Relaxed structures: ScFe6Ge6

Shear strain was applied to ScFe6Ge6 between [1-100] and [11-20]. The strain is the decrease of the right angle between them, in hundredths of a radian. Only the atoms relaxed in the strained cells.

ScFe6Ge6 (P6/mmm), spin-polarized, relaxed in PBE (GPAW):
{"group": "P6/mmm", "cell": {"a": 5.064, "c": 8.103}, "sites": [["Fe", "6i", 0, 0.5, 0.2486], ["Ge", "2c", "1/3", "2/3", 0], ["Ge", "2d", "1/3", "2/3", 0.5], ["Ge", "2e", 0, 0, 0.342], ["Sc", "1a", 0, 0, 0]]}

ScFe6Ge6 (P6/mmm), +0.75% shear strain between [1-100] and [11-20], spin-polarized, relaxed in PBE (GPAW):
{"group": "P2/m", "cell": {"a": 5.048, "b": 8.103, "c": 5.064, "beta": 119.68}, "sites": [["Fe", "2j", 0.5, 0.2485, 0], ["Fe", "2k", 0, 0.2486, 0.5], ["Fe", "2l", 0.5, 0.2487, 0.5], ["Ge", "2i", 0, 0.342, 0], ["Ge", "2m", 0.3333, 0, 0.6663], ["Ge", "2n", 0.3333, 0.5, 0.6669], ["Sc", "1a", 0, 0, 0]]}

ScFe6Ge6 (P6/mmm), +1.5% shear strain between [1-100] and [11-20], spin-polarized, relaxed in PBE (GPAW):
{"group": "P2/m", "cell": {"a": 5.031, "b": 8.103, "c": 5.064, "beta": 119.35}, "sites": [["Fe", "2j", 0.5, 0.2484, 0], ["Fe", "2k", 0, 0.2486, 0.5], ["Fe", "2l", 0.5, 0.2489, 0.5], ["Ge", "2i", 0, 0.342, 0], ["Ge", "2m", 0.3333, 0, 0.6659], ["Ge", "2n", 0.3333, 0.5, 0.6671], ["Sc", "1a", 0, 0, 0]]}

ScFe6Ge6 (P6/mmm), +2.25% shear strain between [1-100] and [11-20], spin-polarized, relaxed in PBE (GPAW):
{"group": "P2/m", "cell": {"a": 5.015, "b": 8.103, "c": 5.064, "beta": 119.03}, "sites": [["Fe", "2j", 0.5, 0.2482, 0], ["Fe", "2k", 0, 0.2487, 0.5], ["Fe", "2l", 0.5, 0.249, 0.5], ["Ge", "2i", 0, 0.342, 0], ["Ge", "2m", 0.3333, 0, 0.6656], ["Ge", "2n", 0.3333, 0.5, 0.6674], ["Sc", "1a", 0, 0, 0]]}
